Orthorhombic NbRu2Al6 from first principles

NbRu2Al6 was modelled from MoRu2Al6 (Fmmm; itself made from RuAl2 by substitution) by replacing Mo by Nb.

GPAW relaxed the cell in PBEsol, with GPAW's PBE PAW data sets, plane waves to 550 eV, Gaussian smearing of 0.1 eV. A copy was also relaxed with the machine-learned potential PET-OMat-S.

Computing times, on virtual CPUs of a shared AMD EPYC server
Method | k-points | One run
PBEsol (GPAW) | 9×9×9 | 12 min on 8 CPUs
PET-OMat-S | n/a | under 1 s on 1 CPU
PBEsol+DMFT (w2dynamics) | 8×8×8 | not given
One run is the wall time to compute the 9-atom cell from scratch, at fixed geometry with those k-points, plus any analysis of its bands, orbitals and charges, which differs between methods. DMFT's k-points and times are for primitive cells, which can have fewer atoms, and one run covers its bands and all the iterations of its loop.

The density of states is a broadened average over interpolated bands, and can be 20% or more from the value at the Fermi level itself. The spins were started parallel, and another order may lie lower.

Property | Method and value
Formation energy (eV/atom) | PBEsol gives −0.380, PET-OMat-S gives −0.427
Spin moment per atom (μB) | PBEsol gives 0.07
Volume per atom (Å³) | PBEsol gives 14.67, PET-OMat-S gives 15.01
Density of states at E_F (states/eV per atom) | PBEsol gives 0.81

It has no band gap in PBEsol, and the states at the Fermi level are mainly Nb d and Ru d. Dynamical mean-field theory (PBEsol+DMFT in w2dynamics; U = 3 eV and J = 0.48 eV on Nb d; U = 4.7 eV and J = 0.62 eV on Ru d) describes the paramagnet at 600 K. Such results depend on U and J. The paramagnet is a metal whose quasiparticles are damped, so its mass enhancement is rough. It has a mass enhancement of 1.4 and no large unscreened d moment.

At 0 K, PET-OMat-S finds almost no stiffness against one strain.

The crystal is orthorhombic (Fmmm). Its primitive cell in JSON:
{"lattice_angstrom": [[-4.5215, 0.0, 0.0], [2.2607, 4.2977, 0.0], [2.2607, 0.0, -6.7954]], "species": ["Al", "Al", "Al", "Al", "Al", "Al", "Nb", "Ru", "Ru"], "fractional": [[0.5152, 0.6858, 0.3445], [0.8294, 0.3142, 0.3445], [0.1706, 0.6858, 0.6555], [0.4848, 0.3142, 0.6555], [0.8356, 0.6712, 0.0], [0.1644, 0.3288, 0.0], [0.5, 0.0, 0.0], [0.1662, 0.0, 0.3325], [0.8338, 0.0, 0.6675]]}